Relaxed structures: HfPtS2Se2

In HfPtS2Se2, one Se atom in 8 was replaced by Br, Sb or I. All runs used one cell of 24 atoms, in which the atoms and the lattice relaxed.

Br substituting for Se in HfPtS2Se2 (P-3m1), 1 in 8, spin-polarized, relaxed in r2SCAN+rVV10 (VASP):
{"group": "P3m1", "cell": {"a": 7.322, "c": 11.547}, "sites": [["Br", "1a", 0, 0, 0.3725], ["Hf", "1b", "1/3", "2/3", 0.9973], ["Hf", "3d", 0.3334, 0.1667, 0.9984], ["Pt", "1b", "1/3", "2/3", 0.5017], ["Pt", "3d", 0.3416, 0.1708, 0.5048], ["S", "1a", 0, 0, 0.8752], ["S", "1c", "2/3", "1/3", 0.1219], ["S", "3d", 0.1672, 0.3345, 0.1212], ["S", "3d", 0.5005, 0.001, 0.8743], ["Se", "1c", "2/3", "1/3", 0.6198], ["Se", "3d", 0.1674, 0.3348, 0.6192], ["Se", "3d", 0.5005, 0.0009, 0.386]]}

Br substituting for Se in HfPtS2Se2 (P-3m1), 1 in 8, spin-polarized, relaxed in rev-vdW-DF2 (VASP) (doubtful):
{"group": "P3m1", "cell": {"a": 7.33, "c": 11.3}, "sites": [["Br", "1a", 0, 0, 0.3703], ["Hf", "1b", "1/3", "2/3", 0.9972], ["Hf", "3d", 0.3335, 0.1667, 0.9982], ["Pt", "1b", "1/3", "2/3", 0.5021], ["Pt", "3d", 0.3398, 0.1699, 0.5051], ["S", "1a", 0, 0, 0.8707], ["S", "1c", "2/3", "1/3", 0.1257], ["S", "3d", 0.1673, 0.3347, 0.1251], ["S", "3d", 0.5005, 0.0011, 0.8696], ["Se", "1c", "2/3", "1/3", 0.6217], ["Se", "3d", 0.1679, 0.3357, 0.624], ["Se", "3d", 0.5004, 0.0007, 0.3821]]}

Sb substituting for Se in HfPtS2Se2 (P-3m1), 1 in 8, spin-polarized, relaxed in r2SCAN+rVV10 (VASP):
{"group": "P3m1", "cell": {"a": 7.319, "c": 11.766}, "sites": [["Hf", "1b", "1/3", "2/3", 0.0005], ["Hf", "3d", 0.3336, 0.1668, 0.9994], ["Pt", "1b", "1/3", "2/3", 0.4995], ["Pt", "3d", 0.3392, 0.1696, 0.5006], ["S", "1a", 0, 0, 0.8787], ["S", "1c", "2/3", "1/3", 0.1208], ["S", "3d", 0.0007, 0.5003, 0.8795], ["S", "3d", 0.1661, 0.3323, 0.121], ["Sb", "1a", 0, 0, 0.3694], ["Se", "1c", "2/3", "1/3", 0.6367], ["Se", "3d", 0.1654, 0.3309, 0.612], ["Se", "3d", 0.5004, 0.0009, 0.3856]]}

Sb substituting for Se in HfPtS2Se2 (P-3m1), 1 in 8, spin-polarized, relaxed in rev-vdW-DF2 (VASP):
{"group": "P3m1", "cell": {"a": 7.333, "c": 11.571}, "sites": [["Hf", "1b", "1/3", "2/3", 0.0009], ["Hf", "3d", 0.3336, 0.1668, 0.9997], ["Pt", "1b", "1/3", "2/3", 0.4991], ["Pt", "3d", 0.3396, 0.1698, 0.5002], ["S", "1a", 0, 0, 0.8762], ["S", "1c", "2/3", "1/3", 0.1242], ["S", "3d", 0.0004, 0.5002, 0.8769], ["S", "3d", 0.166, 0.332, 0.1246], ["Sb", "1a", 0, 0, 0.3652], ["Se", "1c", "2/3", "1/3", 0.6395], ["Se", "3d", 0.1654, 0.3307, 0.6149], ["Se", "3d", 0.5004, 0.0008, 0.382]]}

I substituting for Se in HfPtS2Se2 (P-3m1), 1 in 8, relaxed in r2SCAN+rVV10 (VASP):
{"group": "P3m1", "cell": {"a": 7.338, "c": 11.662}, "sites": [["Hf", "1b", "1/3", "2/3", 0.9948], ["Hf", "3d", 0.3338, 0.1669, 0.9959], ["I", "1a", 0, 0, 0.364], ["Pt", "1b", "1/3", "2/3", 0.5054], ["Pt", "3d", 0.3393, 0.1696, 0.5075], ["S", "1a", 0, 0, 0.8742], ["S", "1c", "2/3", "1/3", 0.1185], ["S", "3d", 0.1673, 0.3346, 0.1177], ["S", "3d", 0.5004, 0.0008, 0.8732], ["Se", "1c", "2/3", "1/3", 0.6236], ["Se", "3d", 0.1675, 0.3349, 0.6211], ["Se", "3d", 0.5006, 0.0011, 0.3912]]}

I substituting for Se in HfPtS2Se2 (P-3m1), 1 in 8, relaxed in rev-vdW-DF2 (VASP):
{"group": "P3m1", "cell": {"a": 7.353, "c": 11.394}, "sites": [["Hf", "1b", "1/3", "2/3", 0.9945], ["Hf", "3d", 0.3339, 0.1669, 0.9957], ["I", "1a", 0, 0, 0.3624], ["Pt", "1b", "1/3", "2/3", 0.5056], ["Pt", "3d", 0.3391, 0.1696, 0.5079], ["S", "1a", 0, 0, 0.87], ["S", "1c", "2/3", "1/3", 0.1223], ["S", "3d", 0.1674, 0.3349, 0.1215], ["S", "3d", 0.5004, 0.0009, 0.8685], ["Se", "1c", "2/3", "1/3", 0.6269], ["Se", "3d", 0.1676, 0.3352, 0.6255], ["Se", "3d", 0.5004, 0.0008, 0.387]]}
